Relaxed structures: CsGdS2

In CsGdS2, one S atom in 16 was replaced by P, Cl or Bi. All runs used one cell of 32 atoms, in which the atoms and the lattice relaxed.

CsGdS2 (P63/mmc), spin-polarized, relaxed in TM (VASP):
{"group": "P6_3/mmc", "cell": {"a": 4.087, "c": 16.016}, "sites": [["Cs", "2d", "1/3", "2/3", 0.75], ["Gd", "2a", 0, 0, 0], ["S", "4f", "1/3", "2/3", 0.0925]]}

CsGdS2 (P63/mmc), spin-polarized, relaxed in HSE06 (our DFT code):
{"group": "P6_3/mmc", "cell": {"a": 4.14, "c": 16.061}, "sites": [["Cs", "2d", "1/3", "2/3", 0.75], ["Gd", "2a", 0, 0, 0], ["S", "4f", "1/3", "2/3", 0.0918]]}

P substituting for S in CsGdS2 (P63/mmc), 1 in 16, spin-polarized, relaxed in PBEsol (our DFT code) (doubtful: the k-mesh, or the interpolation on it, may be too coarse):
{"group": "P3m1", "cell": {"a": 8.15, "c": 15.894}, "sites": [["Cs", "1a", 0, 0, 0.2497], ["Cs", "1c", "2/3", "1/3", 0.749], ["Cs", "3d", 0.0006, 0.5003, 0.2489], ["Cs", "3d", 0.1693, 0.3386, 0.7519], ["Gd", "1b", "1/3", "2/3", 0.0006], ["Gd", "1b", "1/3", "2/3", 0.4998], ["Gd", "3d", 0.3332, 0.1666, 0.0004], ["Gd", "3d", 0.3338, 0.1669, 0.4984], ["P", "1a", 0, 0, 0.5955], ["S", "1a", 0, 0, 0.9083], ["S", "1c", "2/3", "1/3", 0.0928], ["S", "1c", "2/3", "1/3", 0.4069], ["S", "3d", 0.1667, 0.3334, 0.0927], ["S", "3d", 0.167, 0.334, 0.4066], ["S", "3d", 0.5001, 0.0001, 0.5915], ["S", "3d", 0.5003, 0.0006, 0.9088]]}

P substituting for S in CsGdS2 (P63/mmc), 1 in 16, spin-polarized, relaxed in r2SCAN (our DFT code) (doubtful: the run may have ended in a false, metastable or unconverged electronic or spin state):
{"group": "P3m1", "cell": {"a": 8.263, "c": 16.195}, "sites": [["Cs", "1a", 0, 0, 0.2496], ["Cs", "1c", "2/3", "1/3", 0.7487], ["Cs", "3d", 0.0007, 0.5004, 0.2489], ["Cs", "3d", 0.1699, 0.3398, 0.7525], ["Gd", "1b", "1/3", "2/3", 0.0008], ["Gd", "1b", "1/3", "2/3", 0.4996], ["Gd", "3d", 0.3332, 0.1666, 0.0005], ["Gd", "3d", 0.3344, 0.1672, 0.4976], ["P", "1a", 0, 0, 0.597], ["S", "1a", 0, 0, 0.9092], ["S", "1c", "2/3", "1/3", 0.092], ["S", "1c", "2/3", "1/3", 0.4067], ["S", "3d", 0.1667, 0.3334, 0.0919], ["S", "3d", 0.167, 0.334, 0.4073], ["S", "3d", 0.5001, 0.0003, 0.5903], ["S", "3d", 0.5003, 0.0006, 0.9097]]}

Cl substituting for S in CsGdS2 (P63/mmc), 1 in 16, spin-polarized, relaxed in PBEsol (our DFT code):
{"group": "P3m1", "cell": {"a": 8.174, "c": 15.814}, "sites": [["Cl", "1a", 0, 0, 0.5961], ["Cs", "1a", 0, 0, 0.2498], ["Cs", "1c", "2/3", "1/3", 0.751], ["Cs", "3d", 0.0031, 0.5016, 0.248], ["Cs", "3d", 0.1681, 0.3361, 0.7537], ["Gd", "1b", "1/3", "2/3", 0.0004], ["Gd", "1b", "1/3", "2/3", 0.5007], ["Gd", "3d", 0.3334, 0.1667, 0.0001], ["Gd", "3d", 0.3447, 0.1723, 0.4965], ["S", "1a", 0, 0, 0.9063], ["S", "1c", "2/3", "1/3", 0.0927], ["S", "1c", "2/3", "1/3", 0.4032], ["S", "3d", 0.0005, 0.5002, 0.907], ["S", "3d", 0.1653, 0.3305, 0.409], ["S", "3d", 0.1664, 0.3329, 0.0924], ["S", "3d", 0.5011, 0.0023, 0.5932]]}

Cl substituting for S in CsGdS2 (P63/mmc), 1 in 16, spin-polarized, relaxed in r2SCAN (our DFT code):
{"group": "P3m1", "cell": {"a": 8.252, "c": 16.112}, "sites": [["Cl", "1a", 0, 0, 0.5954], ["Cs", "1a", 0, 0, 0.2499], ["Cs", "1c", "2/3", "1/3", 0.751], ["Cs", "3d", 0.0031, 0.5016, 0.2485], ["Cs", "3d", 0.1678, 0.3356, 0.7532], ["Gd", "1b", "1/3", "2/3", 0.0002], ["Gd", "1b", "1/3", "2/3", 0.5007], ["Gd", "3d", 0.3334, 0.1667, 0.0001], ["Gd", "3d", 0.3454, 0.1727, 0.4965], ["S", "1a", 0, 0, 0.907], ["S", "1c", "2/3", "1/3", 0.092], ["S", "1c", "2/3", "1/3", 0.404], ["S", "3d", 0.0004, 0.5002, 0.9077], ["S", "3d", 0.1651, 0.3302, 0.4099], ["S", "3d", 0.1665, 0.3329, 0.0917], ["S", "3d", 0.5013, 0.0026, 0.5923]]}

Bi substituting for S in CsGdS2 (P63/mmc), 1 in 16, spin-polarized, relaxed in PBEsol (our DFT code):
{"group": "P3m1", "cell": {"a": 8.193, "c": 16.073}, "sites": [["Bi", "1a", 0, 0, 0.6124], ["Cs", "1a", 0, 0, 0.2491], ["Cs", "1c", "2/3", "1/3", 0.743], ["Cs", "3d", 0.0034, 0.5017, 0.2469], ["Cs", "3d", 0.1797, 0.3594, 0.7604], ["Gd", "1b", "1/3", "2/3", 0.0034], ["Gd", "1b", "1/3", "2/3", 0.4982], ["Gd", "3d", 0.3329, 0.1665, 0.002], ["Gd", "3d", 0.3433, 0.1717, 0.4908], ["S", "1a", 0, 0, 0.9102], ["S", "1c", "2/3", "1/3", 0.0932], ["S", "1c", "2/3", "1/3", 0.3992], ["S", "3d", 0.1665, 0.3331, 0.093], ["S", "3d", 0.167, 0.3341, 0.4046], ["S", "3d", 0.5009, 0.0017, 0.5868], ["S", "3d", 0.5009, 0.0017, 0.9128]]}

Bi substituting for S in CsGdS2 (P63/mmc), 1 in 16, spin-polarized, relaxed in r2SCAN (our DFT code):
{"group": "P3m1", "cell": {"a": 8.308, "c": 16.369}, "sites": [["Bi", "1a", 0, 0, 0.6123], ["Cs", "1a", 0, 0, 0.2491], ["Cs", "1c", "2/3", "1/3", 0.7428], ["Cs", "3d", 0.003, 0.5015, 0.2471], ["Cs", "3d", 0.1795, 0.3589, 0.7606], ["Gd", "1b", "1/3", "2/3", 0.0036], ["Gd", "1b", "1/3", "2/3", 0.4977], ["Gd", "3d", 0.3331, 0.1665, 0.0021], ["Gd", "3d", 0.3429, 0.1715, 0.491], ["S", "1a", 0, 0, 0.9113], ["S", "1c", "2/3", "1/3", 0.0925], ["S", "1c", "2/3", "1/3", 0.4001], ["S", "3d", 0.1666, 0.3331, 0.0922], ["S", "3d", 0.1668, 0.3336, 0.4051], ["S", "3d", 0.5008, 0.0015, 0.5853], ["S", "3d", 0.5008, 0.0017, 0.9135]]}
